Relaxed structures: Fe3Pt2Ni2

In Fe3Pt2Ni2, a fraction x of the Pt atoms was replaced by Pd. Every composition used one cell of 14 atoms with 4 of these sites, and the atoms and the lattice relaxed.

Fe3Pt2Ni2 (P-1), spin-polarized, relaxed in PBEsol:
{"group": "P-1", "cell": {"a": 3.597, "b": 4.499, "c": 5.859, "alpha": 82.46, "beta": 90.0, "gamma": 66.45}, "sites": [["Fe", "1a", 0, 0, 0], ["Fe", "2i", 0.2883, 0.4234, 0.8476], ["Ni", "2i", 0.1463, 0.7074, 0.4259], ["Pt", "2i", 0.4253, 0.1495, 0.2794]]}

Fe3Pt2Ni2 (P-1), spin-polarized, relaxed in r2SCAN:
{"group": "P-1", "cell": {"a": 3.581, "b": 4.572, "c": 5.975, "alpha": 82.05, "beta": 89.97, "gamma": 66.95}, "sites": [["Fe", "1a", 0, 0, 0], ["Fe", "2i", 0.2898, 0.4203, 0.8455], ["Ni", "2i", 0.1474, 0.7052, 0.4289], ["Pt", "2i", 0.4248, 0.1504, 0.282]]}

Fe3PdPtNi2 (P-1), spin-polarized, relaxed in r2SCAN:
{"group": "P-1", "cell": {"a": 4.594, "b": 6.787, "c": 6.938, "alpha": 118.35, "beta": 94.49, "gamma": 106.22}, "sites": [["Fe", "2i", 0.2391, 0.8185, 0.8469], ["Fe", "2i", 0.2526, 0.25, 0.9985], ["Fe", "2i", 0.2611, 0.683, 0.1541], ["Ni", "2i", 0.2389, 0.5379, 0.4256], ["Ni", "2i", 0.2593, 0.9636, 0.5741], ["Pd", "2i", 0.2523, 0.1054, 0.283], ["Pt", "2i", 0.2465, 0.3958, 0.7156]]}

Fe6Pd3PtNi4 (P1), spin-polarized, relaxed in r2SCAN:
14
Lattice="4.2539 1.7555 0.0041 -4.2587 5.2776 -0.0064 -0.8629 -3.5179 5.9006" pbc="T T T"
Fe 0.011 0.004 0.007
Fe 1.656 1.756 0.915
Fe -2.59 3.517 0.894
Pd -0.877 1.76 1.682
Pd -0.872 5.273 1.668
Ni 0.894 -0.007 2.502
Ni 0.897 3.522 2.503
Ni -1.766 -0.009 3.39
Ni -1.779 3.525 3.393
Pt 0.01 -1.764 4.227
Pd 0.006 1.761 4.22
Fe 1.723 0 5.003
Fe -2.518 1.757 4.988
Fe -0.865 -0.005 5.897

Fe3Pd2Ni2 (P-1), spin-polarized, relaxed in PBEsol:
{"group": "P-1", "cell": {"a": 3.55, "b": 4.51, "c": 5.836, "alpha": 82.54, "beta": 89.99, "gamma": 66.85}, "sites": [["Fe", "1a", 0, 0, 0], ["Fe", "2i", 0.2885, 0.4228, 0.8481], ["Ni", "2i", 0.1477, 0.7046, 0.4233], ["Pd", "2i", 0.4262, 0.1476, 0.2816]]}

Fe3Pd2Ni2 (P-1), spin-polarized, relaxed in r2SCAN:
{"group": "P-1", "cell": {"a": 3.498, "b": 4.612, "c": 5.958, "alpha": 82.37, "beta": 89.96, "gamma": 67.78}, "sites": [["Fe", "1a", 0, 0, 0], ["Fe", "2i", 0.289, 0.4215, 0.8471], ["Ni", "2i", 0.1497, 0.7007, 0.423], ["Pd", "2i", 0.4268, 0.1465, 0.2851]]}
